Relaxed structures: AlB3N3P

In AlB3N3P, every P atom was replaced by As or Sb. Each began in the structure of AlB3N3P, and the atoms and the lattice relaxed within its symmetry.

AlB3N3P (Cm), relaxed in r2SCAN (VASP):
{"group": "Cm", "cell": {"a": 12.277, "b": 2.791, "c": 4.871, "beta": 108.11}, "sites": [["Al", "2a", 0.0179, 0, 0.3795], ["B", "2a", 0.0494, 0.5, 0.9147], ["B", "2a", 0.2173, 0.5, 0.3991], ["B", "2a", 0.2843, 0, 0.864], ["N", "2a", 0.0363, 0, 0.7727], ["N", "2a", 0.082, 0.5, 0.2367], ["N", "2a", 0.248, 0, 0.5634], ["P", "2a", 0.3148, 0.5, 0.1199]]}

AlB3N3As (Cm), relaxed in PBEsol (Quantum ESPRESSO):
{"group": "Cm", "cell": {"a": 12.612, "b": 2.794, "c": 4.941, "beta": 106.78}, "sites": [["Al", "2a", 0.0222, 0, 0.3905], ["As", "2a", 0.3209, 0.5, 0.1299], ["B", "2a", 0.0503, 0.5, 0.917], ["B", "2a", 0.2088, 0.5, 0.3977], ["B", "2a", 0.2875, 0, 0.8448], ["N", "2a", 0.0383, 0, 0.7795], ["N", "2a", 0.0828, 0.5, 0.236], ["N", "2a", 0.2393, 0, 0.5544]]}

AlB3N3Sb (Cm), unstable to distortion according to a learned potential, relaxed in PBEsol (Quantum ESPRESSO):
{"group": "Cm", "cell": {"a": 16.049, "b": 2.673, "c": 4.756, "beta": 104.97}, "sites": [["Al", "2a", 0.0175, 0, 0.6267], ["B", "2a", 0.0572, 0.5, 0.1518], ["B", "2a", 0.173, 0.5, 0.8964], ["B", "2a", 0.3115, 0, 0.9824], ["N", "2a", 0.0479, 0, 0.2763], ["N", "2a", 0.0785, 0.5, 0.8617], ["N", "2a", 0.2168, 0, 0.9159], ["Sb", "2a", 0.3477, 0.5, 0.5389]]}

AlB3N3As (Cm), held on the lattice of AlB3N3P, relaxed in r2SCAN (VASP):
{"group": "Cm", "cell": {"a": 12.276, "b": 2.792, "c": 4.871, "beta": 108.12}, "sites": [["Al", "2a", 0.4771, 0.5, 0.6106], ["As", "2a", 0.1807, 0, 0.8718], ["B", "2a", 0.2149, 0.5, 0.1481], ["B", "2a", 0.2872, 0, 0.6039], ["B", "2a", 0.4512, 0, 0.084], ["N", "2a", 0.2569, 0.5, 0.4444], ["N", "2a", 0.4191, 0, 0.7638], ["N", "2a", 0.463, 0.5, 0.2233]]}

AlB3N3As (Cm), held on the lattice of AlB3N3P, relaxed in PBEsol (Quantum ESPRESSO):
{"group": "Cm", "cell": {"a": 12.22, "b": 2.787, "c": 4.884, "beta": 108.22}, "sites": [["Al", "2a", 0.0238, 0, 0.3932], ["As", "2a", 0.3199, 0.5, 0.1313], ["B", "2a", 0.0467, 0.5, 0.9148], ["B", "2a", 0.212, 0.5, 0.3946], ["B", "2a", 0.2877, 0, 0.8486], ["N", "2a", 0.0355, 0, 0.7786], ["N", "2a", 0.0814, 0.5, 0.2358], ["N", "2a", 0.2431, 0, 0.5531]]}
